Triclinic Zn2SnSiBiAs3 from first principles

This crystal was built from Zn2SnSiAs4 (I-4) by replacing 25% of the As by P in an ordered pattern, then replacing P by Bi.

How was it computed?
The DFT code relaxed the cell in r2SCAN, with the DFT code's soft PAW datasets, plane waves to 500 eV, Gaussian smearing of 0.02 eV. A copy was also relaxed with the hybrid HSE06, PBEsol and r2SCAN+SOC.

Computing times, on virtual CPUs of a shared Intel Xeon server
Method | k-points | One run
r2SCAN | 5×5×6 | 3.7 min on 2 CPUs
PBEsol | 5×5×6 | 2.8 min on 1 CPU
r2SCAN+SOC | 5×5×6 | 1.7 min on 8 CPUs
HSE06 | 3×3×3 | 2.6 min on 1 CPU
HISS+SOC | 3×3×3 | 5 min on 8 CPUs
One run is the wall time to compute the 8-atom cell from scratch, at fixed geometry with those k-points, plus any analysis of its bands, orbitals and charges, which differs between methods. Semilocal runs correct the energies, forces and stresses of HSE06 and HISS+SOC for a coarse k-mesh, and a single run's time leaves them out.

The HSE06 k-mesh is coarse, which can put its gap about 0.05 eV off.

What does the calculation predict?
Property | r2SCAN | HSE06 | PBEsol | r2SCAN+SOC
Band gap (eV) | 0.34 | 0.65 | 0.11 | 0.14
Formation energy (eV/atom) | −0.137 | −0.148 | −0.045 | −0.128
Volume per atom (Å³) | 25.38 | 25.55 | 25.08 | 25.40
Bulk modulus (GPa) | n/a | n/a | 59 | n/a
Harmonic-mean electron mass (m_e) | 0.036 | 0.046 | n/a | n/a
Harmonic-mean hole mass (m_e) | 0.17 | n/a | n/a | n/a
Shear modulus (GPa) | n/a | n/a | 31 | n/a

In r2SCAN the valence edge is mainly As p and Bi p. The machine-learned potential SevenNet-l3i5 disagrees on the shear modulus, giving 15 GPa.

What is known of its stability?
At 0 K, r2SCAN finds no imaginary vibration at the zone centre.

Where are the atoms?
The crystal is triclinic (P1). Its primitive cell in extended XYZ format, in Å:
8
Lattice="-2.9497 2.9279 5.842 2.9104 -2.9736 5.8452 2.9635 2.9875 -5.8649" pbc="T T T"
Si 0.108 3.014 2.856
Zn 2.791 -2.83 5.994
Zn 2.844 -0.161 2.812
Bi -1.602 1.595 4.293
As 1.593 1.451 7.369
As 4.475 1.377 -1.576
As 1.397 1.473 1.541
Sn 0.059 -0.089 5.866